Relaxed structures: InPb2I5

In InPb2I5, one In atom in 4 was replaced by Zn or Tl. All runs used one cell of 32 atoms, in which the atoms and the lattice relaxed.

InPb2I5 (Fmmm), relaxed in HSE06:
{"group": "Fmmm", "cell": {"a": 12.683, "b": 12.689, "c": 15.52}, "sites": [["I", "8e", 0.25, 0.25, 0], ["I", "16m", 0, 0.157, 0.3615], ["I", "16n", 0.1572, 0, 0.1385], ["In", "8f", 0.25, 0.25, 0.25], ["Pb", "8g", 0.1657, 0, 0.5], ["Pb", "8h", 0, 0.1658, 0]]}

InPb2I5 (Fmmm), relaxed in PBEsol:
{"group": "Fmmm", "cell": {"a": 12.365, "b": 12.373, "c": 14.863}, "sites": [["I", "8e", 0.25, 0.25, 0], ["I", "16m", 0, 0.1559, 0.357], ["I", "16n", 0.1561, 0, 0.1432], ["In", "8f", 0.25, 0.25, 0.25], ["Pb", "8g", 0.1569, 0, 0.5], ["Pb", "8h", 0, 0.157, 0]]}

Zn substituting for In in InPb2I5 (Fmmm), 1 in 4, spin-polarized, relaxed in HSE06:
{"group": "C222", "cell": {"a": 12.601, "b": 15.593, "c": 12.638}, "sites": [["I", "4g", 0, 0.2247, 0], ["I", "4h", 0, 0.2558, 0.5], ["I", "8l", 0.0895, 0.3884, 0.2408], ["I", "8l", 0.0963, 0.1113, 0.2576], ["I", "8l", 0.2249, 0.3902, 0.9133], ["I", "8l", 0.25, 0.3886, 0.5952], ["In", "2a", 0, 0, 0], ["In", "2c", 0, 0.5, 0.5], ["In", "2d", 0, 0, 0.5], ["Pb", "4k", 0.25, 0.25, 0.0882], ["Pb", "4k", 0.25, 0.25, 0.4178], ["Pb", "8l", 0.0842, 0.252, 0.7519], ["Zn", "2b", 0, 0.5, 0]]}

Zn substituting for In in InPb2I5 (Fmmm), 1 in 4, spin-polarized, relaxed in PBEsol:
{"group": "C222", "cell": {"a": 12.271, "b": 14.936, "c": 12.3}, "sites": [["I", "4g", 0, 0.2316, 0], ["I", "4h", 0, 0.2521, 0.5], ["I", "8l", 0.0895, 0.3924, 0.2425], ["I", "8l", 0.0967, 0.1054, 0.2545], ["I", "8l", 0.2325, 0.3948, 0.9099], ["I", "8l", 0.2487, 0.3934, 0.5943], ["In", "2a", 0, 0, 0], ["In", "2c", 0, 0.5, 0.5], ["In", "2d", 0, 0, 0.5], ["Pb", "4k", 0.25, 0.25, 0.0947], ["Pb", "4k", 0.25, 0.25, 0.4068], ["Pb", "8l", 0.0936, 0.2492, 0.7514], ["Zn", "2b", 0, 0.5, 0]]}

Zn substituting for In in InPb2I5 (Fmmm), 1 in 4, spin-polarized, relaxed in r2SCAN:
{"group": "C222", "cell": {"a": 12.598, "b": 15.5, "c": 12.634}, "sites": [["I", "4g", 0, 0.2264, 0], ["I", "4h", 0, 0.2553, 0.5], ["I", "8l", 0.0891, 0.39, 0.2409], ["I", "8l", 0.096, 0.1092, 0.257], ["I", "8l", 0.2271, 0.3917, 0.9126], ["I", "8l", 0.25, 0.1095, 0.5946], ["In", "2a", 0, 0, 0], ["In", "2c", 0, 0.5, 0.5], ["In", "2d", 0, 0, 0.5], ["Pb", "4k", 0.25, 0.25, 0.0887], ["Pb", "4k", 0.25, 0.25, 0.4165], ["Pb", "8l", 0.0853, 0.2515, 0.7519], ["Zn", "2b", 0, 0.5, 0]]}

Tl substituting for In in InPb2I5 (Fmmm), 1 in 4, relaxed in HSE06:
{"group": "C222", "cell": {"a": 12.698, "b": 15.553, "c": 12.692}, "sites": [["I", "4g", 0, 0.2522, 0], ["I", "4h", 0, 0.2485, 0.5], ["I", "8l", 0.0927, 0.1116, 0.2492], ["I", "8l", 0.0932, 0.388, 0.2517], ["I", "8l", 0.248, 0.1118, 0.9071], ["I", "8l", 0.2495, 0.3884, 0.5928], ["In", "2a", 0, 0, 0], ["In", "2c", 0, 0.5, 0.5], ["In", "2d", 0, 0, 0.5], ["Pb", "4k", 0.25, 0.25, 0.0839], ["Pb", "4k", 0.25, 0.25, 0.4159], ["Pb", "8l", 0.0839, 0.2497, 0.7497], ["Tl", "2b", 0, 0.5, 0]]}

Tl substituting for In in InPb2I5 (Fmmm), 1 in 4, relaxed in PBEsol:
{"group": "C222", "cell": {"a": 12.38, "b": 14.881, "c": 12.372}, "sites": [["I", "4g", 0, 0.2512, 0], ["I", "4h", 0, 0.2492, 0.5], ["I", "8l", 0.0939, 0.1072, 0.2496], ["I", "8l", 0.0944, 0.3928, 0.2513], ["I", "8l", 0.2485, 0.1072, 0.906], ["I", "8l", 0.2498, 0.3931, 0.5939], ["In", "2a", 0, 0, 0], ["In", "2c", 0, 0.5, 0.5], ["In", "2d", 0, 0, 0.5], ["Pb", "4k", 0.25, 0.25, 0.093], ["Pb", "4k", 0.25, 0.25, 0.4071], ["Pb", "8l", 0.0928, 0.25, 0.7498], ["Tl", "2b", 0, 0.5, 0]]}

Tl substituting for In in InPb2I5 (Fmmm), 1 in 4, relaxed in r2SCAN:
{"group": "C222", "cell": {"a": 12.695, "b": 15.446, "c": 12.69}, "sites": [["I", "4g", 0, 0.2519, 0], ["I", "4h", 0, 0.2487, 0.5], ["I", "8l", 0.0927, 0.1099, 0.2493], ["I", "8l", 0.0931, 0.39, 0.2513], ["I", "8l", 0.2485, 0.1099, 0.9072], ["I", "8l", 0.2495, 0.3902, 0.5927], ["In", "2a", 0, 0, 0], ["In", "2c", 0, 0.5, 0.5], ["In", "2d", 0, 0, 0.5], ["Pb", "4k", 0.25, 0.25, 0.085], ["Pb", "4k", 0.25, 0.25, 0.4149], ["Pb", "8l", 0.085, 0.2499, 0.7498], ["Tl", "2b", 0, 0.5, 0]]}
